Crystal record: Bi2In3SbTe9 (Cm)

The starting structure is that of Bi2Te3 (R-3m), with 1/2 of the Bi replaced by In and 1/6 of the Bi replaced by Sb in one ordered arrangement.

Structure relaxed by HSE06+D3 in the program VASP. Also run on that structure: r2SCAN+SOC (our DFT code). Relaxed separately: r2SCAN+D3(BJ) (our DFT code) and rVV10 (our DFT code).

Computing times, on virtual CPUs of a shared AMD EPYC server
Method | k-points | One run
HSE06+D3 (VASP) | 3×3×2 | not given
rVV10 (our DFT code) | 5×5×3 | 83 s on 2 CPUs
r2SCAN+D3(BJ) (our DFT code) | 5×5×3 | 2.4 min on 2 CPUs
r2SCAN+SOC (our DFT code) | 5×5×3 | 1.9 min on 6 CPUs
HISS+SOC (our DFT code) | 3×3×2 | 4.2 min on 12 CPUs
One run is the wall time to compute the 15-atom cell from scratch, at fixed geometry with those k-points, plus any analysis of its bands, orbitals and charges, which differs between methods. Semilocal runs correct the energies, forces and stresses of HSE06+D3 (VASP) and HISS+SOC (our DFT code) for a coarse k-mesh, and a single run's time leaves them out.

HSE06+D3 (VASP): In tests on layered crystals, this functional mostly had a layer's own lattice within 1%, but put the layers 2 to 3% too far apart. The HSE06+D3 k-mesh is coarse, which can put its gap about 0.1 eV off. The density of states is a broadened average over interpolated bands, and can be 20% or more from the value at the Fermi level itself.

The crystal is monoclinic (Cm). Its primitive cell in extended XYZ format, in Å:
15
Lattice="3.6915 -6.4411 -0.0421 3.6915 6.4411 -0.0421 -2.5754 0 10.3205" pbc="T T T"
In 1.212 2.158 1.96
In 1.212 -2.158 1.96
In 4.813 0 8.288
Sb 4.902 0 1.966
Te 2.329 -4.35 6.64
Te 2.56 -4.281 0.058
Te 3.683 2.142 3.5
Te 2.329 4.35 6.64
Te 2.56 4.281 0.058
Te 3.683 -2.142 3.5
Te 2.437 0 6.624
Te 2.255 0 -0.007
Te -0.033 0 3.547
Bi 1.144 2.149 8.299
Bi 1.144 -2.149 8.299

Property | Method and value
Band gap (eV) | HSE06+D3 gives 0.32, r2SCAN+D3(BJ) gives 0.11, r2SCAN+SOC gives 0.00, rVV10 gives 0.00
Formation energy (eV/atom) | r2SCAN+D3(BJ) gives −0.300, rVV10 gives −0.205
Volume per atom (Å³) | HSE06+D3 gives 32.63, r2SCAN+D3(BJ) gives 32.94, rVV10 gives 34.03
Bulk modulus (GPa) | rVV10 gives 33
Density of states within 0.4 eV of E_F (states/eV per atom) | r2SCAN+SOC gives 0.21, rVV10 gives 0.36
Shear modulus (GPa) | rVV10 gives 12
Highest phonon at Γ (cm⁻¹) | rVV10 gives 146

At 0 K, rVV10 finds no imaginary vibration at the zone centre.